Relaxed structures: Zr3TiSeTe7

In Zr3TiSeTe7, one Te atom in 21 (site 6 of 7) was replaced by P, I or Bi. All runs used one cell of 36 atoms, in which the atoms and the lattice relaxed.

Zr3TiSeTe7 (P3m1), relaxed in r2SCAN+D3(BJ):
{"group": "P3m1", "cell": {"a": 3.903, "c": 26.43}, "sites": [["Se", "1a", 0, 0, 0.307], ["Te", "1a", 0, 0, 0.0739], ["Te", "1a", 0, 0, 0.5604], ["Te", "1a", 0, 0, 0.8173], ["Te", "1b", "1/3", "2/3", 0.1941], ["Te", "1b", "1/3", "2/3", 0.4238], ["Te", "1b", "1/3", "2/3", 0.6806], ["Te", "1b", "1/3", "2/3", 0.9372], ["Ti", "1c", "2/3", "1/3", 0.259], ["Zr", "1c", "2/3", "1/3", 0.0056], ["Zr", "1c", "2/3", "1/3", 0.4922], ["Zr", "1c", "2/3", "1/3", 0.7489]]}

Zr3TiSeTe7 (P3m1), relaxed in rVV10:
{"group": "P3m1", "cell": {"a": 3.942, "c": 26.48}, "sites": [["Se", "1a", 0, 0, 0.3079], ["Te", "1a", 0, 0, 0.075], ["Te", "1a", 0, 0, 0.5615], ["Te", "1a", 0, 0, 0.8184], ["Te", "1b", "1/3", "2/3", 0.1928], ["Te", "1b", "1/3", "2/3", 0.4228], ["Te", "1b", "1/3", "2/3", 0.6797], ["Te", "1b", "1/3", "2/3", 0.9363], ["Ti", "1c", "2/3", "1/3", 0.2589], ["Zr", "1c", "2/3", "1/3", 0.0056], ["Zr", "1c", "2/3", "1/3", 0.4921], ["Zr", "1c", "2/3", "1/3", 0.749]]}

Zr3TiSeTe7 (P3m1), relaxed in r2SCAN+rVV10:
{"group": "P3m1", "cell": {"a": 3.909, "c": 26.483}, "sites": [["Se", "1a", 0, 0, 0.6931], ["Te", "1a", 0, 0, 0.1829], ["Te", "1a", 0, 0, 0.4395], ["Te", "1a", 0, 0, 0.9264], ["Te", "1b", "1/3", "2/3", 0.0628], ["Te", "1b", "1/3", "2/3", 0.3193], ["Te", "1b", "1/3", "2/3", 0.5759], ["Te", "1b", "1/3", "2/3", 0.8059], ["Ti", "1c", "2/3", "1/3", 0.7411], ["Zr", "1c", "2/3", "1/3", 0.2511], ["Zr", "1c", "2/3", "1/3", 0.5077], ["Zr", "1c", "2/3", "1/3", 0.9945]]}

Zr3TiSeTe7 (P3m1), relaxed in HSE06+D3(BJ):
{"group": "P3m1", "cell": {"a": 3.797, "c": 25.187}, "sites": [["Se", "1a", 0, 0, 0.3094], ["Te", "1a", 0, 0, 0.078], ["Te", "1a", 0, 0, 0.5653], ["Te", "1a", 0, 0, 0.8216], ["Te", "1b", "1/3", "2/3", 0.1897], ["Te", "1b", "1/3", "2/3", 0.4206], ["Te", "1b", "1/3", "2/3", 0.677], ["Te", "1b", "1/3", "2/3", 0.9333], ["Ti", "1c", "2/3", "1/3", 0.2572], ["Zr", "1c", "2/3", "1/3", 0.0056], ["Zr", "1c", "2/3", "1/3", 0.4929], ["Zr", "1c", "2/3", "1/3", 0.7492]]}

P substituting for Te (site 6 of 7) in Zr3TiSeTe7 (P3m1), 1 in 21, relaxed in r2SCAN+D3(BJ):
{"group": "P31m", "cell": {"a": 6.745, "c": 26.155}, "sites": [["P", "1a", 0, 0, 0.0623], ["Se", "1a", 0, 0, 0.305], ["Se", "2b", "1/3", "2/3", 0.3052], ["Te", "1a", 0, 0, 0.5609], ["Te", "1a", 0, 0, 0.8199], ["Te", "2b", "1/3", "2/3", 0.0765], ["Te", "2b", "1/3", "2/3", 0.5609], ["Te", "2b", "1/3", "2/3", 0.8196], ["Te", "3c", 0, 0.3309, 0.1907], ["Te", "3c", 0, 0.3333, 0.4226], ["Te", "3c", 0, 0.3334, 0.6814], ["Te", "3c", 0, 0.3421, 0.9391], ["Ti", "3c", 0, 0.6657, 0.2564], ["Zr", "3c", 0, 0.6666, 0.4918], ["Zr", "3c", 0, 0.6667, 0.7506], ["Zr", "3c", 0, 0.6838, 0.0099]]}

P substituting for Te (site 6 of 7) in Zr3TiSeTe7 (P3m1), 1 in 21, relaxed in rVV10:
{"group": "P31m", "cell": {"a": 6.81, "c": 26.362}, "sites": [["P", "1a", 0, 0, 0.0624], ["Se", "1a", 0, 0, 0.3064], ["Se", "2b", "1/3", "2/3", 0.3065], ["Te", "1a", 0, 0, 0.5617], ["Te", "1a", 0, 0, 0.8202], ["Te", "2b", "1/3", "2/3", 0.0768], ["Te", "2b", "1/3", "2/3", 0.5617], ["Te", "2b", "1/3", "2/3", 0.8198], ["Te", "3c", 0, 0.3304, 0.1904], ["Te", "3c", 0, 0.3332, 0.4221], ["Te", "3c", 0, 0.3334, 0.6803], ["Te", "3c", 0, 0.3421, 0.9382], ["Ti", "3c", 0, 0.6656, 0.2572], ["Zr", "3c", 0, 0.6666, 0.4918], ["Zr", "3c", 0, 0.6668, 0.7502], ["Zr", "3c", 0, 0.6845, 0.0098]]}

P substituting for Te (site 6 of 7) in Zr3TiSeTe7 (P3m1), 1 in 21, relaxed in r2SCAN+rVV10:
{"group": "P31m", "cell": {"a": 6.754, "c": 26.229}, "sites": [["P", "1a", 0, 0, 0.0621], ["Se", "1a", 0, 0, 0.305], ["Se", "2b", "1/3", "2/3", 0.3051], ["Te", "1a", 0, 0, 0.5609], ["Te", "1a", 0, 0, 0.8198], ["Te", "2b", "1/3", "2/3", 0.0763], ["Te", "2b", "1/3", "2/3", 0.5609], ["Te", "2b", "1/3", "2/3", 0.8194], ["Te", "3c", 0, 0.331, 0.1907], ["Te", "3c", 0, 0.3333, 0.4229], ["Te", "3c", 0, 0.3334, 0.6816], ["Te", "3c", 0, 0.3421, 0.9391], ["Ti", "3c", 0, 0.6658, 0.2563], ["Zr", "3c", 0, 0.6666, 0.4919], ["Zr", "3c", 0, 0.6667, 0.7506], ["Zr", "3c", 0, 0.6837, 0.0098]]}

P substituting for Te (site 6 of 7) in Zr3TiSeTe7 (P3m1), 1 in 21, relaxed in HSE06+D3(BJ):
{"group": "P31m", "cell": {"a": 6.571, "c": 25.058}, "sites": [["P", "1a", 0, 0, 0.0667], ["Se", "1a", 0, 0, 0.3078], ["Se", "2b", "1/3", "2/3", 0.3082], ["Te", "1a", 0, 0, 0.5651], ["Te", "1a", 0, 0, 0.8236], ["Te", "2b", "1/3", "2/3", 0.0796], ["Te", "2b", "1/3", "2/3", 0.5651], ["Te", "2b", "1/3", "2/3", 0.8231], ["Te", "3c", 0, 0.3292, 0.1874], ["Te", "3c", 0, 0.3331, 0.4196], ["Te", "3c", 0, 0.3334, 0.6778], ["Te", "3c", 0, 0.3414, 0.9355], ["Ti", "3c", 0, 0.6648, 0.2556], ["Zr", "3c", 0, 0.6666, 0.4923], ["Zr", "3c", 0, 0.6668, 0.7505], ["Zr", "3c", 0, 0.6828, 0.0097]]}

I substituting for Te (site 6 of 7) in Zr3TiSeTe7 (P3m1), 1 in 21, relaxed in r2SCAN+D3(BJ):
{"group": "P31m", "cell": {"a": 6.763, "c": 26.613}, "sites": [["I", "1a", 0, 0, 0.0725], ["Se", "1a", 0, 0, 0.3083], ["Se", "2b", "1/3", "2/3", 0.3083], ["Te", "1a", 0, 0, 0.5607], ["Te", "1a", 0, 0, 0.8161], ["Te", "2b", "1/3", "2/3", 0.0724], ["Te", "2b", "1/3", "2/3", 0.5607], ["Te", "2b", "1/3", "2/3", 0.8163], ["Te", "3c", 0, 0.3272, 0.9359], ["Te", "3c", 0, 0.3333, 0.6806], ["Te", "3c", 0, 0.3333, 0.4251], ["Te", "3c", 0, 0.3339, 0.1961], ["Ti", "3c", 0, 0.6667, 0.2607], ["Zr", "3c", 0, 0.6519, 0.0028], ["Zr", "3c", 0, 0.6666, 0.7483], ["Zr", "3c", 0, 0.6667, 0.4929]]}

I substituting for Te (site 6 of 7) in Zr3TiSeTe7 (P3m1), 1 in 21, relaxed in rVV10:
{"group": "P31m", "cell": {"a": 6.828, "c": 26.672}, "sites": [["I", "1a", 0, 0, 0.0736], ["Se", "1a", 0, 0, 0.3091], ["Se", "2b", "1/3", "2/3", 0.3092], ["Te", "1a", 0, 0, 0.5616], ["Te", "1a", 0, 0, 0.817], ["Te", "2b", "1/3", "2/3", 0.0739], ["Te", "2b", "1/3", "2/3", 0.5616], ["Te", "2b", "1/3", "2/3", 0.8173], ["Te", "3c", 0, 0.327, 0.9352], ["Te", "3c", 0, 0.3333, 0.6795], ["Te", "3c", 0, 0.3333, 0.4239], ["Te", "3c", 0, 0.3342, 0.1948], ["Ti", "3c", 0, 0.6666, 0.2606], ["Zr", "3c", 0, 0.6511, 0.0032], ["Zr", "3c", 0, 0.6665, 0.7483], ["Zr", "3c", 0, 0.6667, 0.4927]]}

I substituting for Te (site 6 of 7) in Zr3TiSeTe7 (P3m1), 1 in 21, relaxed in r2SCAN+rVV10:
{"group": "P31m", "cell": {"a": 6.771, "c": 26.676}, "sites": [["I", "1a", 0, 0, 0.9278], ["Se", "1a", 0, 0, 0.6918], ["Se", "2b", "1/3", "2/3", 0.6918], ["Te", "1a", 0, 0, 0.184], ["Te", "1a", 0, 0, 0.4393], ["Te", "2b", "1/3", "2/3", 0.1838], ["Te", "2b", "1/3", "2/3", 0.4393], ["Te", "2b", "1/3", "2/3", 0.9279], ["Te", "3c", 0, 0.6661, 0.8039], ["Te", "3c", 0, 0.6667, 0.5747], ["Te", "3c", 0, 0.6667, 0.3193], ["Te", "3c", 0, 0.6727, 0.0641], ["Ti", "3c", 0, 0.3334, 0.7394], ["Zr", "3c", 0, 0.3333, 0.507], ["Zr", "3c", 0, 0.3334, 0.2516], ["Zr", "3c", 0, 0.3481, 0.9973]]}

I substituting for Te (site 6 of 7) in Zr3TiSeTe7 (P3m1), 1 in 21, relaxed in HSE06+D3(BJ):
{"group": "P31m", "cell": {"a": 6.584, "c": 25.381}, "sites": [["I", "1a", 0, 0, 0.0758], ["Se", "1a", 0, 0, 0.311], ["Se", "2b", "1/3", "2/3", 0.3111], ["Te", "1a", 0, 0, 0.5652], ["Te", "1a", 0, 0, 0.8201], ["Te", "2b", "1/3", "2/3", 0.0763], ["Te", "2b", "1/3", "2/3", 0.5652], ["Te", "2b", "1/3", "2/3", 0.8205], ["Te", "3c", 0, 0.3285, 0.9319], ["Te", "3c", 0, 0.3333, 0.677], ["Te", "3c", 0, 0.3333, 0.4218], ["Te", "3c", 0, 0.3344, 0.1922], ["Ti", "3c", 0, 0.6668, 0.2594], ["Zr", "3c", 0, 0.655, 0.003], ["Zr", "3c", 0, 0.6665, 0.7485], ["Zr", "3c", 0, 0.6667, 0.4935]]}

Bi substituting for Te (site 6 of 7) in Zr3TiSeTe7 (P3m1), 1 in 21, relaxed in r2SCAN+D3(BJ):
{"group": "P31m", "cell": {"a": 6.757, "c": 26.244}, "sites": [["Bi", "1a", 0, 0, 0.0812], ["Se", "1a", 0, 0, 0.306], ["Se", "2b", "1/3", "2/3", 0.3055], ["Te", "1a", 0, 0, 0.5604], ["Te", "1a", 0, 0, 0.8184], ["Te", "2b", "1/3", "2/3", 0.0757], ["Te", "2b", "1/3", "2/3", 0.5604], ["Te", "2b", "1/3", "2/3", 0.8183], ["Te", "3c", 0, 0.3312, 0.192], ["Te", "3c", 0, 0.3333, 0.6807], ["Te", "3c", 0, 0.3334, 0.4228], ["Te", "3c", 0, 0.334, 0.9378], ["Ti", "3c", 0, 0.6672, 0.2573], ["Zr", "3c", 0, 0.6666, 0.7495], ["Zr", "3c", 0, 0.6667, 0.4916], ["Zr", "3c", 0, 0.667, 0.0064]]}

Bi substituting for Te (site 6 of 7) in Zr3TiSeTe7 (P3m1), 1 in 21, relaxed in rVV10:
{"group": "P31m", "cell": {"a": 6.818, "c": 26.494}, "sites": [["Bi", "1a", 0, 0, 0.0817], ["Se", "1a", 0, 0, 0.3078], ["Se", "2b", "1/3", "2/3", 0.3073], ["Te", "1a", 0, 0, 0.5613], ["Te", "1a", 0, 0, 0.8183], ["Te", "2b", "1/3", "2/3", 0.0757], ["Te", "2b", "1/3", "2/3", 0.5612], ["Te", "2b", "1/3", "2/3", 0.8183], ["Te", "3c", 0, 0.3316, 0.1923], ["Te", "3c", 0, 0.3333, 0.6796], ["Te", "3c", 0, 0.3334, 0.4225], ["Te", "3c", 0, 0.3336, 0.9363], ["Ti", "3c", 0, 0.6674, 0.2586], ["Zr", "3c", 0, 0.6658, 0.0054], ["Zr", "3c", 0, 0.6666, 0.7488], ["Zr", "3c", 0, 0.6667, 0.4919]]}

Bi substituting for Te (site 6 of 7) in Zr3TiSeTe7 (P3m1), 1 in 21, relaxed in r2SCAN+rVV10:
{"group": "P31m", "cell": {"a": 6.766, "c": 26.316}, "sites": [["Bi", "1a", 0, 0, 0.9189], ["Se", "1a", 0, 0, 0.6942], ["Se", "2b", "1/3", "2/3", 0.6946], ["Te", "1a", 0, 0, 0.1817], ["Te", "1a", 0, 0, 0.4396], ["Te", "2b", "1/3", "2/3", 0.1818], ["Te", "2b", "1/3", "2/3", 0.4396], ["Te", "2b", "1/3", "2/3", 0.9245], ["Te", "3c", 0, 0.666, 0.0621], ["Te", "3c", 0, 0.6666, 0.577], ["Te", "3c", 0, 0.6667, 0.3191], ["Te", "3c", 0, 0.6687, 0.808], ["Ti", "3c", 0, 0.3328, 0.7428], ["Zr", "3c", 0, 0.333, 0.9937], ["Zr", "3c", 0, 0.3333, 0.5083], ["Zr", "3c", 0, 0.3334, 0.2505]]}

Bi substituting for Te (site 6 of 7) in Zr3TiSeTe7 (P3m1), 1 in 21, relaxed in HSE06+D3(BJ):
{"group": "P31m", "cell": {"a": 6.571, "c": 25.214}, "sites": [["Bi", "1a", 0, 0, 0.0835], ["Se", "1a", 0, 0, 0.3095], ["Se", "2b", "1/3", "2/3", 0.3092], ["Te", "1a", 0, 0, 0.5648], ["Te", "1a", 0, 0, 0.8215], ["Te", "2b", "1/3", "2/3", 0.0784], ["Te", "2b", "1/3", "2/3", 0.5648], ["Te", "2b", "1/3", "2/3", 0.8214], ["Te", "3c", 0, 0.3318, 0.1896], ["Te", "3c", 0, 0.3333, 0.6769], ["Te", "3c", 0, 0.3335, 0.4202], ["Te", "3c", 0, 0.3341, 0.9333], ["Ti", "3c", 0, 0.6669, 0.2574], ["Zr", "3c", 0, 0.6663, 0.0053], ["Zr", "3c", 0, 0.6666, 0.7491], ["Zr", "3c", 0, 0.6667, 0.4925]]}
